Relaxed structures: MgSn3Zn2O6

One point defect at a time was put into MgSn3Zn2O6: O vacancy (next to 3 Sn and 1 Zn); Sn vacancy (site 3 of 3); O interstitial. The perfect cell has 24 atoms. Its lattice was held, and the atoms relaxed.

A neutral O vacancy (next to 3 Sn and 1 Zn) in MgSn3Zn2O6 (Pm), 24-atom cell, spin-polarized, relaxed in PBE+D3(BJ) (VASP):
23
Lattice="-4.9115 3.334 -0.7919 4.9115 3.334 0.7919 1.2803 0 -11.2633" pbc="T T T"
O -2.536 3.354 -11.443
Mg -0.609 3.333 -11.218
O 2.375 3.314 -10.652
Mg 4.303 3.335 -10.426
Sn 0.656 3.298 -8.593
Sn 5.567 3.37 -7.801
O 1.631 5.001 -7.815
O 1.679 1.667 -7.693
O -0.885 3.278 -7.036
Zn 3.061 1.667 -6.163
O 4.026 3.39 -6.244
Zn 2.774 5.001 -6.129
Sn 0.45 0.18 -5.023
Sn 0.45 3.154 -5.023
O 2.292 1.667 -4.3
O -0.837 3.379 -3.245
Sn -2.017 1.667 -2.844
O 4.074 3.289 -2.453
Sn 2.752 1.667 -2.252
O -1.23 1.667 -0.799
O -1.242 5.001 -0.676
Zn 0.755 1.667 -0.455
Zn 0.624 5.001 -0.233

A neutral Sn vacancy (site 3 of 3) in MgSn3Zn2O6 (Pm), 24-atom cell, relaxed in PBE+D3(BJ) (VASP):
23
Lattice="-4.9115 3.334 -0.7919 4.9115 3.334 0.7919 1.2803 0 -11.2633" pbc="T T T"
Mg 0.032 3.334 -11.304
O -1.959 3.334 -11.231
O 2.338 3.334 -10.653
Mg 4.297 3.334 -10.634
Sn 5.517 3.334 -7.6
O -0.995 3.334 -7.132
O 1.192 1.351 -6.907
O 1.192 5.317 -6.907
Zn 2.967 1.633 -6.075
O 3.891 3.334 -6.066
Zn 2.967 5.035 -6.075
Sn -4.298 3.334 -6.035
Sn 0.465 3.334 -5.59
O 1.767 1.469 -4.348
O 1.767 5.199 -4.348
O -1.005 3.334 -3.662
O 3.922 3.334 -3.137
Sn 2.71 1.653 -2.418
Sn 2.71 5.015 -2.418
O -0.923 1.553 -0.689
O -0.923 5.115 -0.689
Zn 0.924 1.496 -0.138
Zn 0.924 5.172 -0.138

A neutral O interstitial in MgSn3Zn2O6 (Pm), 24-atom cell, relaxed in PBE+D3(BJ) (VASP):
25
Lattice="-4.9115 3.334 -0.7919 4.9115 3.334 0.7919 1.2803 0 -11.2633" pbc="T T T"
Mg -0.688 3.267 -11.366
O -2.635 3.267 -11.03
O 2.411 3.267 -10.402
Mg 4.344 3.267 -10.023
Sn -3.319 3.267 -9.09
Sn 0.769 3.267 -8.996
O 4.501 3.267 -7.987
O 1.594 1.863 -7.757
O -1.618 3.267 -7.823
O 1.594 4.672 -7.757
Zn 3.409 1.865 -6.737
Zn 3.409 4.669 -6.737
O 3.08 3.267 -5.475
Sn 0.942 3.267 -4.968
Sn 0.504 6.601 -4.777
O 1.498 1.549 -3.794
O 1.498 4.986 -3.794
O -1.148 3.267 -3.178
Sn -2.285 4.924 -2.8
O 3.774 3.267 -2.505
Sn 2.626 4.945 -2.008
O -1.21 1.538 -0.508
O -1.21 4.997 -0.508
Zn 0.69 1.642 -0.285
Zn 0.69 4.892 -0.285
